Relaxed structures: TlF

In a sheet of TlF, a fraction x of the F atoms was replaced by H. Every composition used one cell of 8 atoms with 4 of these sites, and the atoms and the in-plane lattice relaxed.

A sheet of TlF, relaxed in PBE (Quantum ESPRESSO):
8
Lattice="-3.8404 3.8404 0 -3.8404 -3.8404 0 0 0 16.1487" pbc="T T F"
Tl -3.84 -1.92 6.524
Tl -3.84 1.92 6.524
F -5.761 0 7.143
F -1.92 0 7.143
F -3.84 -1.92 9.006
F -3.84 1.92 9.006
Tl -5.761 0 9.624
Tl -1.92 0 9.624

A sheet of TlF, relaxed in revPBE (GPAW):
8
Lattice="-3.9613 3.9613 0 -3.9613 -3.9613 0 0 0 16.1487" pbc="T T F"
Tl -3.961 -1.981 6.538
Tl -3.961 1.981 6.538
F -5.942 0 7.133
F -1.981 0 7.133
F -3.961 -1.981 9.015
F -3.961 1.981 9.015
Tl -5.942 0 9.611
Tl -1.981 0 9.611

A sheet of TlF, relaxed in MS2 (GPAW):
8
Lattice="-3.684 3.684 0 -3.684 -3.684 0 0 0 16.1487" pbc="T T F"
Tl -3.684 -1.842 6.5
Tl -3.684 1.842 6.5
F -5.526 0 7.232
F -1.842 0 7.232
F -3.684 -1.842 8.916
F -3.684 1.842 8.916
Tl -5.526 0 9.649
Tl -1.842 0 9.649

A sheet of Tl4HF3, unstable to distortion according to a learned potential, relaxed in PBE (Quantum ESPRESSO):
8
Lattice="-3.8196 3.8196 0 -3.8196 -3.8196 0 0 0 16.0916" pbc="T T F"
Tl -3.82 -1.91 6.518
Tl -3.82 1.91 6.518
F -1.91 0 7.134
H -5.729 0 7.184
F -3.82 -1.91 8.959
F -3.82 1.91 8.959
Tl -5.729 0 9.432
Tl -1.91 0 9.662

A sheet of Tl4HF3, unstable to distortion according to a learned potential, relaxed in revPBE (GPAW):
8
Lattice="-3.933 3.933 0 -3.933 -3.933 0 0 0 16.0916" pbc="T T F"
Tl -3.933 -1.967 6.526
Tl -3.933 1.967 6.526
F -1.967 0 7.117
H -5.9 0 7.195
F -3.933 -1.967 8.963
F -3.933 1.967 8.963
Tl -5.9 0 9.432
Tl -1.967 0 9.645

A sheet of Tl4HF3, unstable to distortion according to a learned potential, relaxed in MS2 (GPAW):
8
Lattice="-3.6669 3.6669 0 -3.6669 -3.6669 0 0 0 16.0916" pbc="T T F"
Tl -3.667 -1.833 6.495
Tl -3.667 1.833 6.495
H -5.5 0 7.244
F -1.833 0 7.24
F -3.667 -1.833 8.878
F -3.667 1.833 8.878
Tl -5.5 0 9.441
Tl -1.833 0 9.696

A sheet of Tl2HF, relaxed in PBE (Quantum ESPRESSO):
8
Lattice="-3.7791 3.7791 0 -3.7791 -3.7791 0 0 0 16.0187" pbc="T T F"
Tl -3.779 -1.89 6.476
Tl -3.779 1.89 6.476
H -5.669 0 7.192
H -1.89 0 7.192
F -3.779 -1.89 8.885
F -3.779 1.89 8.885
Tl -5.669 0 9.484
Tl -1.89 0 9.484

A sheet of Tl2HF, relaxed in revPBE (GPAW):
8
Lattice="-3.8914 3.8914 0 -3.8914 -3.8914 0 0 0 16.0187" pbc="T T F"
Tl -3.891 -1.946 6.484
Tl -3.891 1.946 6.484
H -5.837 0 7.194
H -1.946 0 7.194
F -3.891 -1.946 8.887
F -3.891 1.946 8.887
Tl -5.837 0 9.472
Tl -1.946 0 9.472

A sheet of Tl2HF, relaxed in MS2 (GPAW):
8
Lattice="-3.632 3.632 0 -3.632 -3.632 0 0 0 16.0187" pbc="T T F"
Tl -3.632 -1.816 6.464
Tl -3.632 1.816 6.464
H -5.448 0 7.256
H -1.816 0 7.256
F -3.632 -1.816 8.818
F -3.632 1.816 8.818
Tl -5.448 0 9.5
Tl -1.816 0 9.5

A sheet of Tl4H3F, unstable to distortion according to a learned potential, relaxed in PBE (Quantum ESPRESSO):
8
Lattice="-3.6915 3.6915 0 -3.6915 -3.6915 0 0 0 15.9458" pbc="T T F"
Tl -3.691 1.846 6.362
Tl -3.691 -1.846 6.532
H -5.537 0 7.217
H -1.846 0 7.217
H -3.691 -1.846 8.71
F -3.691 1.846 8.808
Tl -5.537 0 9.468
Tl -1.846 0 9.468

A sheet of Tl4H3F, unstable to distortion according to a learned potential, relaxed in revPBE (GPAW):
8
Lattice="-3.7953 3.7953 0 -3.7953 -3.7953 0 0 0 15.9458" pbc="T T F"
Tl -3.795 1.898 6.386
Tl -3.795 -1.898 6.516
H -5.693 0 7.221
H -1.898 0 7.221
H -3.795 -1.898 8.685
F -3.795 1.898 8.829
Tl -5.693 0 9.462
Tl -1.898 0 9.462

A sheet of Tl4H3F, unstable to distortion according to a learned potential, relaxed in MS2 (GPAW):
8
Lattice="-3.5359 3.5359 0 -3.5359 -3.5359 0 0 0 15.9458" pbc="T T F"
Tl -3.536 1.768 6.311
Tl -3.536 -1.768 6.565
H -5.304 0 7.267
H -1.768 0 7.267
H -3.536 -1.768 8.702
F -3.536 1.768 8.707
Tl -5.304 0 9.482
Tl -1.768 0 9.482

A sheet of TlH, relaxed in PBE (Quantum ESPRESSO):
8
Lattice="-3.5997 3.5997 0 -3.5997 -3.5997 0 0 0 15.8729" pbc="T T F"
Tl -3.6 -1.8 6.445
Tl -3.6 1.8 6.445
H -5.4 0 7.202
H -1.8 0 7.202
H -3.6 -1.8 8.671
H -3.6 1.8 8.671
Tl -5.4 0 9.427
Tl -1.8 0 9.427

A sheet of TlH, relaxed in revPBE (GPAW):
8
Lattice="-3.7145 3.7145 0 -3.7145 -3.7145 0 0 0 15.8729" pbc="T T F"
Tl -3.714 -1.857 6.444
Tl -3.714 1.857 6.444
H -5.572 0 7.222
H -1.857 0 7.222
H -3.714 -1.857 8.651
H -3.714 1.857 8.651
Tl -5.572 0 9.428
Tl -1.857 0 9.428

A sheet of TlH, relaxed in MS2 (GPAW):
8
Lattice="-3.468 3.468 0 -3.468 -3.468 0 0 0 15.8729" pbc="T T F"
Tl -3.468 -1.734 6.448
Tl -3.468 1.734 6.448
H -5.202 0 7.24
H -1.734 0 7.24
H -3.468 -1.734 8.633
H -3.468 1.734 8.633
Tl -5.202 0 9.425
Tl -1.734 0 9.425
